Relaxed structures: NaGdGa6

Biaxial strain was applied to NaGdGa6 in the (110) plane. Positive strain is tensile. The atoms and the rest of the lattice relaxed, so that the only stress is the imposed one.

NaGdGa6 (P4/mmm), -1.5% biaxial strain in the (110) plane, spin-polarized, relaxed in PBE (VASP):
{"group": "Cmmm", "cell": {"a": 5.985, "b": 6.143, "c": 8.463}, "sites": [["Ga", "2b", 0, 0.5, 0], ["Ga", "2c", 0, 0.5, 0.5], ["Ga", "8m", 0.25, 0.25, 0.2433], ["Gd", "2d", 0, 0, 0.5], ["Na", "2a", 0, 0, 0]]}

NaGdGa6 (P4/mmm), -3% biaxial strain in the (110) plane, spin-polarized, relaxed in PBE (VASP):
{"group": "Cmmm", "cell": {"a": 5.894, "b": 6.227, "c": 8.334}, "sites": [["Ga", "2b", 0, 0.5, 0], ["Ga", "2c", 0, 0.5, 0.5], ["Ga", "8m", 0.25, 0.25, 0.2421], ["Gd", "2d", 0, 0, 0.5], ["Na", "2a", 0, 0, 0]]}

NaGdGa6 (P4/mmm), -4.5% biaxial strain in the (110) plane, spin-polarized, relaxed in PBE (VASP):
{"group": "Cmmm", "cell": {"a": 5.802, "b": 6.311, "c": 8.205}, "sites": [["Ga", "2b", 0, 0.5, 0], ["Ga", "2c", 0, 0.5, 0.5], ["Ga", "8m", 0.25, 0.25, 0.2408], ["Gd", "2d", 0, 0, 0.5], ["Na", "2a", 0, 0, 0]]}

NaGdGa6 (P4/mmm), -4.5% biaxial strain in the (110) plane, other dimensions held, spin-polarized, relaxed in PBE (VASP):
{"group": "Cmmm", "cell": {"a": 5.802, "b": 6.076, "c": 8.205}, "sites": [["Ga", "2b", 0, 0.5, 0], ["Ga", "2c", 0, 0.5, 0.5], ["Ga", "8m", 0.25, 0.25, 0.2405], ["Gd", "2d", 0, 0, 0.5], ["Na", "2a", 0, 0, 0]]}
